Trigonal Cs5RbCl6 from first principles

The starting structure is that of CsCl (Fm-3m), with 1/6 of the Cs replaced by Rb in one ordered arrangement.

PBEsol: plane-wave DFT (our DFT code), gave the structure
HSE06@PBE: hybrid DFT (GPAW), at the PBEsol geometry
MACE-MPA-0: machine-learned potential, relaxed for itself
r2SCAN: meta-GGA DFT (our DFT code), at the PBEsol geometry

Computing times, on virtual CPUs of a shared Intel Xeon (Granite Rapids) server
Method | k-points | One run
PBEsol (our DFT code) | 6×6×1 | 39 s on 1 CPU
r2SCAN (our DFT code) | 6×6×1 | 39 s on 1 CPU
HSE06@PBE (GPAW) | 3×3×1 | not given
MACE-MPA-0 | n/a | under 1 s on 1 CPU
One run is the wall time to compute the 12-atom cell from scratch, at fixed geometry with those k-points, plus any analysis of its bands, orbitals and charges, which differs between methods.

The crystal is trigonal (P-3m1). Its primitive cell in extended XYZ format, in Å:
12
Lattice="4.832 0 0 -2.416 4.1846 0 0 0 23.7231" pbc="T T T"
Cl 0 0 5.82
Cl 2.416 1.395 1.794
Cl 0 2.79 21.929
Cl 0 0 17.903
Cl 2.416 1.395 13.875
Cl 0 2.79 9.848
Rb 0 0 0
Cs 2.416 1.395 7.834
Cs 0 2.79 3.807
Cs 2.416 1.395 19.916
Cs 0 2.79 15.889
Cs 0 0 11.862

Cs has 6 Cl at 3.44 Å; Rb has 6 Cl at 3.32 Å.

Property | Method and value
Band gap (eV) | PBEsol gives 4.90, HSE06@PBE gives 6.31, r2SCAN gives 5.62
Formation energy (eV/atom) | PBEsol gives −2.019, MACE-MPA-0 gives −2.060
Volume per atom (Å³) | PBEsol gives 39.97, MACE-MPA-0 gives 42.62
Bulk modulus (GPa) | PBEsol gives 15, MACE-MPA-0 gives 14
Harmonic-mean electron mass (m_e) | PBEsol gives 0.404, r2SCAN gives 0.414
Shear modulus (GPa) | PBEsol gives 7, MACE-MPA-0 gives 6
Highest TO phonon at Γ (cm⁻¹) | PBEsol gives 151, MACE-MPA-0 gives 147

In PBEsol the gap is nearly direct; the valence edge is mainly Cl p.

At 0 K, PBEsol finds no imaginary vibration at the zone centre.